BaIn2O2 (I41/amd)

BaIn2O2 was modelled from BaAu2O2 (C2/c) by replacing Au by In.

How was it computed?
The geometry is from r2SCAN (our DFT code, 500 eV cutoff) under symmetry constraints. Values from the hybrid HSE06 (our DFT code), PBEsol (our DFT code) and the machine-learned potential MACE-MPA-0 follow a separate relaxation.

Computing times, on virtual CPUs of a shared Intel Xeon server
Method | k-points | One run
r2SCAN (our DFT code) | 7×7×7 | 1.9 min on 1 CPU
PBEsol (our DFT code) | 7×7×7 | 61 s on 1 CPU
mTASK (VASP) | 7×7×7 | not given
r2SCAN (our DFT code, second run) | 7×7×7 | 71 s on 1 CPU
HSE06 (our DFT code) | 7×7×7 | 74 s on 12 CPUs
MACE-MPA-0 | n/a | under 1 s on 1 CPU
One run is the wall time to compute the 10-atom cell from scratch, at fixed geometry with those k-points, plus any analysis of its bands, orbitals and charges, which differs between methods.

A machine-learned potential finds that this structure, once disturbed, distorts and gains at least 369 meV per atom. HSE06 tends to make a metal's bands too wide and its moments too large, so a GGA is often nearer to measurement. The density of states is a broadened average over interpolated bands, and can be 20% or more from the value at the Fermi level itself.

What does the calculation predict?
Method | Formation energy (eV/atom) | Volume per atom (Å³) | Density of states at E_F (states/eV per atom) | Highest phonon at Γ (cm⁻¹)
r2SCAN | −1.173 | 23.55 | 0.52 | 421
HSE06 | −0.981 | 23.77 | 0.47 | 414
PBEsol | −1.077 | 22.88 | 0.55 | 414
MACE-MPA-0 | −1.221 | 22.76 | n/a | 435

It has no band gap in r2SCAN. It has none in HSE06 either.

What is known of its stability?
At 0 K, r2SCAN finds it unstable, with imaginary vibration at the zone centre (down to 296i cm⁻¹).

Where are the atoms?
{"space_group": "I41/amd (No. 141, origin choice 1)", "abc_angstrom": [6.768, 6.768, 10.281], "angles": [90, 90, 90], "sites": [["O", "8e", 0, 0, 0.2569], ["Ba", "4b", 0, 0, 0.5], ["In", "8c", 0, 0.25, 0.125]]}